Relaxed structures: BaSrCu2Si2

Films of BaSrCu2Si2 with (11-20) faces were cut to different thicknesses. Each has the bulk's composition, and bare surfaces. The in-plane lattice was held at the bulk's, and all atoms relaxed.

BaSrCu2Si2 (P-3m1), relaxed in PBEsol:
{"group": "P-3m1", "cell": {"a": 4.096, "c": 9.506}, "sites": [["Ba", "1a", 0, 0, 0], ["Cu", "2d", "1/3", "2/3", 0.2614], ["Si", "2d", "1/3", "2/3", 0.7413], ["Sr", "1b", 0, 0, 0.5]]}

The (11-20) surface of BaSrCu2Si2 (P-3m1), 4.1 Å film, relaxed in r2SCAN:
12
Lattice="9.6835 0 0 0 7.1589 0 0 0 15.048" pbc="T T F"
Ba 0 3.579 6.227
Sr 4.842 3.579 6.507
Cu 7.274 0.877 6.572
Cu 2.41 6.282 6.572
Si 2.472 1.321 6.804
Si 7.212 5.838 6.804
Si 7.212 2.258 8.244
Si 2.472 4.901 8.244
Sr 4.842 0 8.541
Cu 2.41 2.703 8.476
Cu 7.274 4.456 8.476
Ba 0 0 8.821

The (11-20) surface of BaSrCu2Si2 (P-3m1), 4.1 Å film, relaxed in PBEsol:
12
Lattice="9.5057 0 0 0 7.0945 0 0 0 15.048" pbc="T T F"
Ba 0 3.547 6.277
Sr 4.753 3.547 6.527
Cu 7.155 0.943 6.623
Cu 2.35 6.151 6.623
Si 2.432 1.279 6.68
Si 7.074 5.816 6.68
Si 7.074 2.269 8.368
Cu 2.35 2.604 8.425
Cu 7.155 4.49 8.425
Si 2.432 4.826 8.368
Sr 4.753 0 8.521
Ba 0 0 8.771

The (11-20) surface of BaSrCu2Si2 (P-3m1), 6.1 Å film, relaxed in r2SCAN:
18
Lattice="9.6835 0 0 0 7.1589 0 0 0 17.096" pbc="T T F"
Ba 0 3.579 6.318
Sr 4.842 3.579 6.539
Si 2.51 1.223 6.615
Si 7.174 5.936 6.615
Cu 7.178 1.025 6.832
Cu 2.506 6.134 6.832
Ba 0 0 8.548
Sr 4.842 0 8.548
Cu 2.513 2.376 8.548
Si 7.232 2.529 8.548
Si 2.451 4.63 8.548
Cu 7.17 4.783 8.548
Cu 7.178 1.025 10.264
Cu 2.506 6.134 10.264
Si 2.51 1.223 10.481
Si 7.174 5.936 10.481
Sr 4.842 3.579 10.557
Ba 0 3.579 10.778

The (11-20) surface of BaSrCu2Si2 (P-3m1), 6.1 Å film, relaxed in PBEsol:
18
Lattice="9.5057 0 0 0 7.0945 0 0 0 17.096" pbc="T T F"
Ba 0 3.547 6.346
Sr 4.753 3.547 6.549
Si 2.452 1.209 6.603
Si 7.054 5.886 6.603
Cu 7.051 1.037 6.812
Cu 2.454 6.057 6.812
Ba 0 0 8.548
Sr 4.753 0 8.548
Cu 2.473 2.333 8.548
Si 7.107 2.515 8.548
Si 2.399 4.579 8.548
Cu 7.033 4.761 8.548
Cu 7.051 1.037 10.284
Cu 2.454 6.057 10.284
Si 2.452 1.209 10.493
Sr 4.753 3.547 10.547
Si 7.054 5.886 10.493
Ba 0 3.547 10.75

The (11-20) surface of BaSrCu2Si2 (P-3m1), 8.2 Å film, relaxed in r2SCAN:
24
Lattice="9.6835 0 0 0 7.1589 0 0 0 19.144" pbc="T T F"
Ba 0 3.579 6.232
Si 2.489 1.286 6.532
Sr 4.842 3.579 6.495
Si 7.194 5.873 6.532
Cu 7.173 0.979 6.802
Cu 2.511 6.18 6.802
Ba 0 0 8.512
Sr 4.842 0 8.534
Cu 2.521 2.361 8.546
Cu 7.162 4.798 8.546
Si 7.188 2.463 8.557
Si 2.495 4.696 8.557
Si 2.495 1.116 10.587
Cu 7.162 1.218 10.598
Ba 0 3.579 10.632
Sr 4.842 3.579 10.61
Cu 2.521 5.941 10.598
Si 7.188 6.043 10.587
Cu 2.511 2.601 12.342
Cu 7.173 4.558 12.342
Sr 4.842 0 12.649
Si 7.194 2.293 12.612
Si 2.489 4.866 12.612
Ba 0 0 12.912

The (11-20) surface of BaSrCu2Si2 (P-3m1), 8.2 Å film, relaxed in PBEsol:
24
Lattice="9.5057 0 0 0 7.0945 0 0 0 19.144" pbc="T T F"
Ba 0 3.547 6.296
Si 2.433 1.275 6.541
Sr 4.753 3.547 6.52
Si 7.073 5.819 6.541
Cu 7.038 0.984 6.799
Cu 2.468 6.11 6.799
Ba 0 0 8.514
Sr 4.753 0 8.544
Cu 2.475 2.33 8.562
Si 7.068 2.446 8.562
Si 2.438 4.648 8.562
Cu 7.031 4.765 8.562
Si 2.438 1.101 10.582
Cu 7.031 1.217 10.582
Ba 0 3.547 10.63
Sr 4.753 3.547 10.6
Cu 2.475 5.877 10.582
Si 7.068 5.994 10.582
Cu 2.468 2.563 12.345
Cu 7.038 4.532 12.345
Sr 4.753 0 12.624
Si 7.073 2.272 12.603
Si 2.433 4.823 12.603
Ba 0 0 12.848
